Computed properties of LaGaIn2O6 (R-3)

LaGaIn2O6 was derived from LaAlB2O6 (R-3) by replacing B by In, then replacing Al by Ga.

How was it computed?
We optimised the atoms and lattice with plane-wave r2SCAN in our DFT code, keeping the symmetry. We then ran G0W0@r2SCAN (VASP) on the result. For comparison we relaxed it with PBEsol (our DFT code).

Computing times, on virtual CPUs of a shared AMD EPYC server
Method | k-points | One run
r2SCAN (our DFT code) | 6×6×6 | 53 s on 1 CPU
PBEsol (our DFT code) | 6×6×6 | 22 s on 1 CPU
r2SCAN+rVV10 (VASP) | 6×6×6 | not given
DSH (VASP) | 3×3×3 | not given
HSE06 (our DFT code) | 3×3×3 | 42 s on 1 CPU
G0W0@r2SCAN (VASP) | 3×3×3 | not given
QSGW (VASP) | 2×2×2 | not given
G0W0+BSE (VASP) | 6×6×6 | not given
One run is the wall time to compute the 10-atom cell from scratch, at fixed geometry with those k-points, plus any analysis of its bands, orbitals and charges, which differs between methods. One run of DSH (VASP) leaves out the run for its permittivity. Semilocal runs correct the energies, forces and stresses of HSE06 (our DFT code) for a coarse k-mesh, and a single run's time leaves them out. The time of a method with +BSE in its name includes its semilocal bands and screening, but not the run whose gap it borrows.

The G0W0@r2SCAN gap is rough, as its basis and k-mesh aren't fully converged.

What does the calculation predict?
Property | r2SCAN | G0W0@r2SCAN | PBEsol
Band gap (eV) | 3.12 | 4.23 | 2.57
Formation energy (eV/atom) | −2.282 | n/a | −2.100
Volume per atom (Å³) | 14.37 | n/a | 14.25
Mean static permittivity | 14.1 | n/a | 14.8
Bulk modulus (GPa) | n/a | n/a | 128
Harmonic-mean electron mass (m_e) | 0.370 | n/a | 0.355

In r2SCAN the gap is nearly direct; the valence edge is mainly O p. QSGW tends to overestimate gaps. The self-consistent QSGW in the program VASP gives a band gap of 5.27 eV. The hybrid DSH in the program VASP disagrees on the band gap, giving 5.41 eV. Excitons were added by the Bethe-Salpeter equation (G0W0+BSE, in VASP), on PBEsol bands moved rigidly to the gap of G0W0@r2SCAN. The equation's k-mesh and limited bands can put its refractive index 5% off, or 10% near the absorption edge. Too narrow a borrowed gap puts the excitons too low by as much, and an index too high. In G0W0+BSE, the mean refractive index at 589 nm is 2.04.

What is known of its stability?
At 0 K, r2SCAN finds no imaginary vibration at the zone centre.

Where are the atoms?
data_LaGaIn2O6
_symmetry_space_group_name_H-M 'R-3'
_symmetry_Int_Tables_number 148
_cell_length_a 5.398
_cell_length_b 5.398
_cell_length_c 17.079
_cell_angle_alpha 90
_cell_angle_beta 90
_cell_angle_gamma 120
loop_
_atom_site_label
_atom_site_fract_x
_atom_site_fract_y
_atom_site_fract_z
In1 0 0 0.1903
O1 0.0031 0.3701 0.2312
Ga1 0 0 0.5
La1 0 0 0